Relaxed structures: Li2OsFeN6

Hydrostatic pressure was applied to Li2OsFeN6. The atoms and the lattice relaxed at each pressure.

Li2OsFeN6 (R-3), at 4 GPa, spin-polarized, relaxed in PBE (Quantum ESPRESSO):
{"group": "R-3", "cell": {"a": 5.143, "c": 12.235}, "sites": [["Fe", "3a", 0, 0, 0], ["Li", "6c", 0, 0, 0.2264], ["N", "18f", 0.0089, 0.3893, 0.7491], ["Os", "3b", 0, 0, 0.5]]}

Li2OsFeN6 (R-3), at 8 GPa, spin-polarized, relaxed in PBE (Quantum ESPRESSO):
{"group": "R-3", "cell": {"a": 5.107, "c": 12.081}, "sites": [["Fe", "3a", 0, 0, 0], ["Li", "6c", 0, 0, 0.2225], ["N", "18f", 0.01, 0.3859, 0.7491], ["Os", "3b", 0, 0, 0.5]]}

Li2OsFeN6 (R-3), at 16 GPa, spin-polarized, relaxed in PBE (Quantum ESPRESSO):
{"group": "R-3", "cell": {"a": 5.039, "c": 11.884}, "sites": [["Fe", "3a", 0, 0, 0], ["Li", "6c", 0, 0, 0.2166], ["N", "18f", 0.0108, 0.3802, 0.7487], ["Os", "3b", 0, 0, 0.5]]}
